Relaxed structures: PtS2

One point defect at a time was put into a sheet of PtS2: Pt vacancy; S-on-Pt antisite. The perfect cell has 36 atoms. Its lattice was held, and the atoms relaxed.

A sheet of PtS2, relaxed in revPBE (SIESTA):
36
Lattice="10.7449 6.2036 0 -10.7449 6.2036 0 0 0 15.5087" pbc="T T F"
S -3.582 2.068 6.493
S 0 2.068 6.493
S 3.582 2.068 6.493
S -8.954 5.17 6.493
S -5.372 5.17 6.493
S -1.791 5.17 6.493
S 1.791 5.17 6.493
S 5.372 5.17 6.493
S 8.954 5.17 6.493
S -3.582 8.271 6.493
S 0 8.271 6.493
S 3.582 8.271 6.493
Pt 0 0 7.754
Pt -5.372 3.102 7.754
Pt -1.791 3.102 7.754
Pt 1.791 3.102 7.754
Pt 5.372 3.102 7.754
Pt -7.163 6.204 7.754
Pt -3.582 6.204 7.754
Pt 0 6.204 7.754
Pt 3.582 6.204 7.754
Pt 7.163 6.204 7.754
Pt -1.791 9.305 7.754
Pt 1.791 9.305 7.754
S -1.791 1.034 9.016
S 1.791 1.034 9.016
S -7.163 4.136 9.016
S -3.582 4.136 9.016
S 0 4.136 9.016
S 3.582 4.136 9.016
S 7.163 4.136 9.016
S -5.372 7.237 9.016
S -1.791 7.237 9.016
S 1.791 7.237 9.016
S 5.372 7.237 9.016
S 0 10.339 9.016

A neutral Pt vacancy in a sheet of PtS2, 36-atom cell, spin-polarized, relaxed in PBE (VASP):
35
Lattice="10.7122 6.1847 0 -10.7122 6.1847 0 0 0 15.5087" pbc="T T F"
S -3.565 2.058 6.522
S 3.565 2.058 6.522
S 0 2.17 6.474
S -8.833 5.1 6.474
S 8.833 5.1 6.474
S -5.36 5.152 6.528
S -1.782 5.151 6.528
S 1.782 5.151 6.528
S 5.36 5.152 6.528
S -3.57 8.25 6.528
S 0 8.253 6.522
S 3.57 8.25 6.528
Pt -5.356 3.092 7.754
Pt -1.768 3.063 7.754
Pt 1.768 3.063 7.754
Pt 5.356 3.092 7.754
Pt -7.176 6.185 7.754
Pt -3.571 6.185 7.754
Pt 0 6.185 7.754
Pt 3.571 6.185 7.754
Pt 7.176 6.185 7.754
Pt -1.768 9.307 7.754
Pt 1.768 9.307 7.754
S -1.879 1.085 9.035
S 1.879 1.085 9.035
S -7.148 4.127 8.987
S -3.57 4.119 8.98
S 0 4.116 8.987
S 3.57 4.119 8.98
S 7.148 4.127 8.987
S -5.36 7.217 8.98
S -1.782 7.218 8.98
S 1.782 7.218 8.98
S 5.36 7.217 8.98
S 0 10.199 9.035

A neutral Pt vacancy in a sheet of PtS2, 36-atom cell, spin-polarized, relaxed in revPBE (SIESTA):
35
Lattice="10.7449 6.2036 0 -10.7449 6.2036 0 0 0 15.5087" pbc="T T F"
S 0 2.173 6.444
S -8.863 5.117 6.444
S 8.863 5.117 6.444
S -3.577 2.065 6.489
S 3.577 2.065 6.489
S -5.375 5.168 6.494
S -1.788 5.168 6.494
S 1.788 5.168 6.494
S 5.375 5.168 6.494
S -3.582 8.275 6.494
S 0 8.277 6.489
S 3.582 8.275 6.494
Pt -5.372 3.102 7.754
Pt -1.775 3.075 7.754
Pt 1.775 3.075 7.754
Pt 5.372 3.102 7.754
Pt -7.194 6.204 7.754
Pt -3.582 6.204 7.754
Pt 0 6.204 7.754
Pt 3.582 6.204 7.754
Pt 7.194 6.204 7.754
Pt -1.775 9.332 7.754
Pt 1.775 9.332 7.754
S -7.168 4.138 9.02
S -3.582 4.132 9.015
S 0 4.131 9.02
S 3.582 4.132 9.015
S 7.168 4.138 9.02
S -5.375 7.239 9.015
S -1.788 7.239 9.015
S 1.788 7.239 9.015
S 5.375 7.239 9.015
S -1.882 1.087 9.065
S 1.882 1.087 9.065
S 0 10.234 9.065

A neutral S-on-Pt antisite in a sheet of PtS2, 36-atom cell, relaxed in PBE (VASP):
36
Lattice="10.7122 6.1847 0 -10.7122 6.1847 0 0 0 15.5087" pbc="T T F"
S -3.566 2.059 6.527
S 0 2.092 6.469
S 3.566 2.059 6.527
S -8.901 5.139 6.469
S -1.783 5.144 6.53
S 1.783 5.144 6.53
S 8.901 5.139 6.469
S -5.366 5.157 6.53
S 5.366 5.157 6.53
S -3.563 8.254 6.53
S 0 8.252 6.527
S 3.563 8.254 6.53
S 0 0 7.754
Pt -5.356 3.092 7.754
Pt -1.777 3.078 7.754
Pt 1.777 3.078 7.754
Pt 5.356 3.092 7.754
Pt -7.159 6.185 7.754
Pt -3.571 6.185 7.754
Pt 0 6.185 7.754
Pt 3.571 6.185 7.754
Pt 7.159 6.185 7.754
Pt -1.777 9.292 7.754
Pt 1.777 9.292 7.754
S -1.811 1.046 9.039
S 1.811 1.046 9.039
S -7.146 4.126 8.981
S -3.563 4.116 8.978
S 0 4.118 8.981
S 3.563 4.116 8.978
S 7.146 4.126 8.981
S -5.366 7.212 8.978
S -1.783 7.226 8.978
S 1.783 7.226 8.978
S 5.366 7.212 8.978
S 0 10.278 9.039

A neutral S-on-Pt antisite in a sheet of PtS2, 36-atom cell, relaxed in revPBE (SIESTA):
36
Lattice="10.7449 6.2036 0 -10.7449 6.2036 0 0 0 15.5087" pbc="T T F"
S 0 2.102 6.438
S -8.925 5.153 6.438
S 8.925 5.153 6.438
S -3.578 2.066 6.494
S 3.578 2.066 6.494
S -5.381 5.172 6.496
S -1.789 5.161 6.496
S 1.789 5.161 6.496
S 5.381 5.172 6.496
S -3.575 8.278 6.496
S 0 8.275 6.494
S 3.575 8.278 6.496
S 0 0 7.754
Pt -5.372 3.102 7.754
Pt -1.784 3.089 7.754
Pt 1.784 3.089 7.754
Pt 5.372 3.102 7.754
Pt -7.178 6.204 7.754
Pt -3.582 6.204 7.754
Pt 0 6.204 7.754
Pt 3.582 6.204 7.754
Pt 7.178 6.204 7.754
Pt -1.784 9.318 7.754
Pt 1.784 9.318 7.754
S -7.167 4.138 9.015
S -3.575 4.129 9.013
S 0 4.132 9.015
S 3.575 4.129 9.013
S 7.167 4.138 9.015
S -5.381 7.235 9.013
S -1.789 7.247 9.013
S 1.789 7.247 9.013
S 5.381 7.235 9.013
S -1.82 1.051 9.071
S 1.82 1.051 9.071
S 0 10.306 9.071
